Relaxed structures: InSn5

The outermost plane of Sn on both faces of a (010) film of InSn5 was replaced by Si, Ge or Pb. The film has 12 atoms in its cell. They relaxed, at the in-plane lattice that an earlier step gave it.

A (010) film of InSn5, about 14 Å thick ({110} on the underlying tetragonal axes), relaxed in PBEsol (VASP):
12
Lattice="5.0755 0 0 0 4.2267 0 0 0 25.0236" pbc="T T F"
Sn 0 0 6.544
Sn 2.538 2.113 6.535
Sn 2.538 0 8.801
In 0 2.113 8.87
Sn 0 0 11.3
Sn 2.538 2.113 11.339
Sn 2.538 0 13.685
Sn 0 2.113 13.724
In 0 0 16.153
Sn 2.538 2.113 16.222
Sn 2.538 0 18.488
Sn 0 2.113 18.48

A (010) film of InSn5, about 14 Å thick ({110} on the underlying tetragonal axes), with Si for the outermost Sn, relaxed in PBEsol (VASP):
12
Lattice="5.0755 0 0 0 4.2267 0 0 0 24.9549" pbc="T T F"
Si 0 0 6.929
Si 2.538 2.113 6.861
Sn 2.538 0 8.652
In 0 2.113 8.763
Sn 0 0 11.228
Sn 2.538 2.113 11.269
Sn 2.538 0 13.686
Sn 0 2.113 13.726
In 0 0 16.192
Sn 2.538 2.113 16.303
Si 0 2.113 18.026
Si 2.538 0 18.094

A (010) film of InSn5, about 14 Å thick ({110} on the underlying tetragonal axes), with Ge for the outermost Sn, relaxed in PBEsol (VASP):
12
Lattice="5.0755 0 0 0 4.2267 0 0 0 24.9549" pbc="T T F"
Ge 0 0 6.813
Ge 2.538 2.113 6.768
Sn 2.538 0 8.672
In 0 2.113 8.772
Sn 0 0 11.233
Sn 2.538 2.113 11.279
Sn 2.538 0 13.675
Sn 0 2.113 13.722
In 0 0 16.183
Sn 2.538 2.113 16.283
Ge 0 2.113 18.141
Ge 2.538 0 18.187

A (010) film of InSn5, about 14 Å thick ({110} on the underlying tetragonal axes), with Pb for the outermost Sn, relaxed in PBEsol (VASP):
12
Lattice="5.0755 0 0 0 4.2267 0 0 0 24.9549" pbc="T T F"
Pb 0 0 6.417
Pb 2.538 2.113 6.414
Sn 2.538 0 8.779
In 0 2.113 8.847
Sn 0 0 11.274
Sn 2.538 2.113 11.299
Sn 2.538 0 13.656
Sn 0 2.113 13.681
In 0 0 16.107
Sn 2.538 2.113 16.176
Pb 2.538 0 18.541
Pb 0 2.113 18.538
